Relaxed structures: InGaSeTe

One point defect at a time was put into a sheet of InGaSeTe: Ga vacancy; Se-on-Te antisite. The perfect cell has 36 atoms. Its lattice was held, and the atoms relaxed.

A neutral Ga vacancy in a sheet of InGaSeTe, 36-atom cell, relaxed in PBEsol (GPAW):
35
Lattice="12.0147 0 0 -6.0074 10.4051 0 0 0 18.2163" pbc="T T F"
Se 2.003 10.287 6.428
Se 8.01 6.875 6.517
Se -1.994 3.453 6.614
Se 5.999 3.453 6.614
Se 0.042 6.809 6.561
Se 3.963 6.809 6.561
Se -1.98 10.325 6.714
Se 5.985 10.325 6.714
Se 2.003 3.294 7.023
Ga 6.104 1.078 7.58
Ga 9.916 1.078 7.58
Ga 8.01 4.61 7.645
Ga -1.959 7.963 7.611
Ga 2.003 8.024 7.603
Ga 5.964 7.963 7.611
Ga -0.038 4.593 7.806
Ga 4.043 4.593 7.806
In 2.003 0.935 8.375
In 6.222 1.247 10.165
In 9.797 1.247 10.165
In -1.984 8.141 10.193
In 2.003 8.081 10.216
In 5.989 8.141 10.193
In 8.01 4.758 10.258
In -0.007 4.644 10.4
In 4.012 4.644 10.4
Te 0.355 0.439 10.852
Te 3.65 0.439 10.852
Te 2.003 3.392 11.808
Te 6.088 3.475 11.844
Te 9.932 3.475 11.844
Te -4.005 7.086 11.808
Te -0.023 7.056 11.846
Te 4.028 7.056 11.846
Te 2.003 10.342 11.864
